Relaxed structures: TaAl3

In TaAl3, one Al atom in 27 (site 2 of 2) was replaced by Pd or Pt. All runs used one cell of 36 atoms, in which the atoms and the lattice relaxed.

TaAl3 (I4/mmm), relaxed in r2SCAN+D3(BJ):
{"group": "I4/mmm", "cell": {"a": 3.816, "c": 8.462}, "sites": [["Al", "2b", 0, 0, 0.5], ["Al", "4d", 0, 0.5, 0.25], ["Ta", "2a", 0, 0, 0]]}

Pd substituting for Al (site 2 of 2) in TaAl3 (I4/mmm), 1 in 27, relaxed in r2SCAN:
{"group": "I-4m2", "cell": {"a": 11.466, "c": 8.587}, "sites": [["Al", "2a", 0, 0, 0], ["Al", "2d", 0, 0.5, 0.75], ["Al", "8g", 0.1669, 0.1669, 0.5], ["Al", "8h", 0.1628, 0.3372, 0.25], ["Al", "8h", 0.1674, 0.3326, 0.75], ["Al", "8i", 0, 0.1662, 0.2501], ["Al", "8i", 0, 0.1675, 0.7536], ["Al", "8i", 0, 0.3383, 0.0128], ["Pd", "2c", 0, 0.5, 0.25], ["Ta", "2b", 0, 0, 0.5], ["Ta", "8g", 0.1666, 0.1666, 0], ["Ta", "8i", 0, 0.3285, 0.5058]]}

Pd substituting for Al (site 2 of 2) in TaAl3 (I4/mmm), 1 in 27, relaxed in PBEsol:
{"group": "I-4m2", "cell": {"a": 11.447, "c": 8.576}, "sites": [["Al", "2b", 0, 0, 0.5], ["Al", "2c", 0, 0.5, 0.25], ["Al", "8g", 0.1669, 0.1669, 0], ["Al", "8h", 0.1626, 0.3374, 0.75], ["Al", "8h", 0.1674, 0.3326, 0.25], ["Al", "8i", 0, 0.1661, 0.7501], ["Al", "8i", 0, 0.1675, 0.2536], ["Al", "8i", 0, 0.3385, 0.5128], ["Pd", "2d", 0, 0.5, 0.75], ["Ta", "2a", 0, 0, 0], ["Ta", "8g", 0.1666, 0.1666, 0.5], ["Ta", "8i", 0, 0.3284, 0.0057]]}

Pd substituting for Al (site 2 of 2) in TaAl3 (I4/mmm), 1 in 27, relaxed in r2SCAN+D3(BJ):
{"group": "I-4m2", "cell": {"a": 11.408, "c": 8.542}, "sites": [["Al", "2a", 0, 0, 0], ["Al", "2d", 0, 0.5, 0.75], ["Al", "8g", 0.1669, 0.1669, 0.5], ["Al", "8h", 0.1629, 0.3371, 0.25], ["Al", "8h", 0.1674, 0.3326, 0.75], ["Al", "8i", 0, 0.1662, 0.25], ["Al", "8i", 0, 0.1674, 0.7536], ["Al", "8i", 0, 0.3382, 0.0122], ["Pd", "2c", 0, 0.5, 0.25], ["Ta", "2b", 0, 0, 0.5], ["Ta", "8g", 0.1666, 0.1666, 0], ["Ta", "8i", 0, 0.3285, 0.5058]]}

Pd substituting for Al (site 2 of 2) in TaAl3 (I4/mmm), 1 in 27, relaxed in HSE06:
{"group": "I-4m2", "cell": {"a": 11.461, "c": 8.615}, "sites": [["Al", "2b", 0, 0, 0.5], ["Al", "2c", 0, 0.5, 0.25], ["Al", "8g", 0.1669, 0.1669, 0], ["Al", "8h", 0.1626, 0.3374, 0.75], ["Al", "8h", 0.1675, 0.3325, 0.25], ["Al", "8i", 0, 0.1661, 0.75], ["Al", "8i", 0, 0.1676, 0.254], ["Al", "8i", 0, 0.3387, 0.5138], ["Pd", "2d", 0, 0.5, 0.75], ["Ta", "2a", 0, 0, 0], ["Ta", "8g", 0.1666, 0.1666, 0.5], ["Ta", "8i", 0, 0.3284, 0.0062]]}

Pt substituting for Al (site 2 of 2) in TaAl3 (I4/mmm), 1 in 27, relaxed in r2SCAN:
{"group": "I-4m2", "cell": {"a": 11.468, "c": 8.582}, "sites": [["Al", "2a", 0, 0, 0], ["Al", "2d", 0, 0.5, 0.75], ["Al", "8g", 0.1669, 0.1669, 0.5], ["Al", "8h", 0.1629, 0.3371, 0.25], ["Al", "8h", 0.1673, 0.3327, 0.75], ["Al", "8i", 0, 0.1657, 0.25], ["Al", "8i", 0, 0.1676, 0.7539], ["Al", "8i", 0, 0.3383, 0.0133], ["Pt", "2c", 0, 0.5, 0.25], ["Ta", "2b", 0, 0, 0.5], ["Ta", "8g", 0.1667, 0.1667, 0], ["Ta", "8i", 0, 0.3284, 0.5058]]}

Pt substituting for Al (site 2 of 2) in TaAl3 (I4/mmm), 1 in 27, relaxed in PBEsol:
{"group": "I-4m2", "cell": {"a": 11.45, "c": 8.57}, "sites": [["Al", "2a", 0, 0, 0], ["Al", "2c", 0, 0.5, 0.25], ["Al", "8g", 0.1629, 0.1629, 0.5], ["Al", "8g", 0.1673, 0.1673, 0], ["Al", "8h", 0.1669, 0.3331, 0.75], ["Al", "8i", 0, 0.1616, 0.2632], ["Al", "8i", 0, 0.3324, 0.004], ["Al", "8i", 0, 0.3343, 0.5], ["Pt", "2b", 0, 0, 0.5], ["Ta", "2d", 0, 0.5, 0.75], ["Ta", "8h", 0.1667, 0.3333, 0.25], ["Ta", "8i", 0, 0.1716, 0.7556]]}

Pt substituting for Al (site 2 of 2) in TaAl3 (I4/mmm), 1 in 27, relaxed in r2SCAN+D3(BJ):
{"group": "I-4m2", "cell": {"a": 11.411, "c": 8.537}, "sites": [["Al", "2a", 0, 0, 0], ["Al", "2d", 0, 0.5, 0.75], ["Al", "8g", 0.1669, 0.1669, 0.5], ["Al", "8h", 0.1631, 0.3369, 0.25], ["Al", "8h", 0.1673, 0.3327, 0.75], ["Al", "8i", 0, 0.1657, 0.2499], ["Al", "8i", 0, 0.1675, 0.7539], ["Al", "8i", 0, 0.3382, 0.0127], ["Pt", "2c", 0, 0.5, 0.25], ["Ta", "2b", 0, 0, 0.5], ["Ta", "8g", 0.1667, 0.1667, 0], ["Ta", "8i", 0, 0.3284, 0.5058]]}

Pt substituting for Al (site 2 of 2) in TaAl3 (I4/mmm), 1 in 27, relaxed in HSE06:
{"group": "I-4m2", "cell": {"a": 11.463, "c": 8.609}, "sites": [["Al", "2a", 0, 0, 0], ["Al", "2c", 0, 0.5, 0.25], ["Al", "8g", 0.1627, 0.1627, 0.5], ["Al", "8g", 0.1674, 0.1674, 0], ["Al", "8h", 0.1669, 0.3331, 0.75], ["Al", "8i", 0, 0.1614, 0.2647], ["Al", "8i", 0, 0.3322, 0.0044], ["Al", "8i", 0, 0.3344, 0.5], ["Pt", "2b", 0, 0, 0.5], ["Ta", "2d", 0, 0.5, 0.75], ["Ta", "8h", 0.1667, 0.3333, 0.25], ["Ta", "8i", 0, 0.1716, 0.7561]]}
